Crystal record: Mg2AgAu3Zn10 (Cm)

This crystal was built from MgPd2Zn5 (Immm) by replacing 75% of the Pd by Au in an ordered pattern, then replacing Pd by Ag.

Our DFT code relaxed the cell in r2SCAN, with our DFT code's soft PAW datasets, plane waves to 500 eV, Gaussian smearing of 0.1 eV. A copy was also relaxed with the machine-learned potential PET-OMat-S.

Computing times, on virtual CPUs of a shared AMD EPYC server
Method | k-points | One run
r2SCAN (our DFT code) | 5×5×5 | 3.8 min on 1 CPU
r2SCAN (VASP) | 5×5×5 | not given
r2SCAN (our DFT code, second run) | 5×5×5 | 2.1 min on 1 CPU
HSE06 (our DFT code) | 5×5×5 | 1.8 min on 8 CPUs
PET-OMat-S | n/a | under 1 s on 1 CPU
One run is the wall time to compute the 16-atom cell from scratch, at fixed geometry with those k-points, plus any analysis of its bands, orbitals and charges, which differs between methods.

The density of states is a broadened average over interpolated bands, and can be 20% or more from the value at the Fermi level itself.

Formation energy (eV/atom): r2SCAN gives −0.159, PET-OMat-S gives −0.180
Volume per atom (Å³): r2SCAN gives 15.97, PET-OMat-S gives 16.73
Density of states within 0.4 eV of E_F (states/eV per atom): r2SCAN gives 0.26

It has no band gap in r2SCAN. It has none in HSE06 either.

The crystal is monoclinic (Cm). Its primitive cell in extended XYZ format, in Å:
16
Lattice="5.9492 0 0.0199 1.4709 -4.2994 -4.9888 1.4709 4.2994 -4.9888" pbc="T T T"
Mg 5.953 0 0.007
Mg 2.968 0 -0.005
Zn 4.446 0 -4.992
Zn 1.473 0 -4.984
Zn 2.947 1.885 -6.293
Zn 5.933 1.89 -6.276
Zn 5.936 -1.882 -3.659
Zn 2.967 -1.892 -3.67
Zn 5.933 -1.89 -6.276
Zn 2.947 -1.885 -6.293
Zn 2.967 1.892 -3.67
Zn 5.936 1.882 -3.659
Au 4.434 0 -7.648
Au 4.455 0 -2.325
Au 1.485 0 -2.328
Ag 7.407 0 -7.613